Computed properties of AlGaSb2 (Pmn21)

AlGaSb2 was modelled from InGaSb2 (Pmn21; itself made from GaSb by substitution) by replacing In by Al.

How was it computed?
VASP relaxed the cell in PBE, with PBE PAW potentials (Al, Ga_d, Sb), a 450 eV cutoff, Gaussian smearing of 0.02 eV. That geometry also served for the hybrid HSE06 (VASP). A copy was also relaxed with the machine-learned potential MACE-MPA-0.

Computing times, on virtual CPUs of a shared server
Method | k-points | One run
PBE (VASP) | 6×3×4 | 1.7 min on 1 CPU
HSE06 (VASP) | 3×2×2 | 6 min on 1 CPU
MACE-MPA-0 | n/a | under 1 s on 1 CPU
One run is the wall time to compute the 8-atom cell from scratch, at fixed geometry with those k-points, plus any analysis of its bands, orbitals and charges, which differs between methods.

Where are the atoms?
data_AlGaSb2
_symmetry_space_group_name_H-M 'Pmn21'
_symmetry_Int_Tables_number 31
_cell_length_a 4.406
_cell_length_b 8.811
_cell_length_c 6.207
_cell_angle_alpha 90
_cell_angle_beta 90
_cell_angle_gamma 90
loop_
_atom_site_label
_atom_site_fract_x
_atom_site_fract_y
_atom_site_fract_z
Ga1 0 0.1241 0.0002
Al1 0 0.6252 0.9996
Sb1 0 0.3745 0.2494
Sb2 0 0.8752 0.2507

What is known of its stability?
At 0 K, PBE finds no imaginary vibration at the zone centre.

What does the calculation predict?
Property | Method and value
Band gap (eV) | PBE gives 0.44, HSE06 gives 1.21
Formation energy (eV/atom) | PBE gives −0.159, MACE-MPA-0 gives −0.168
Volume per atom (Å³) | PBE gives 30.12, MACE-MPA-0 gives 29.85
Bulk modulus (GPa) | PBE gives 48, MACE-MPA-0 gives 51

In PBE the gap is direct; the valence edge is mainly Sb p; the conduction edge is mainly Sb s and Ga s.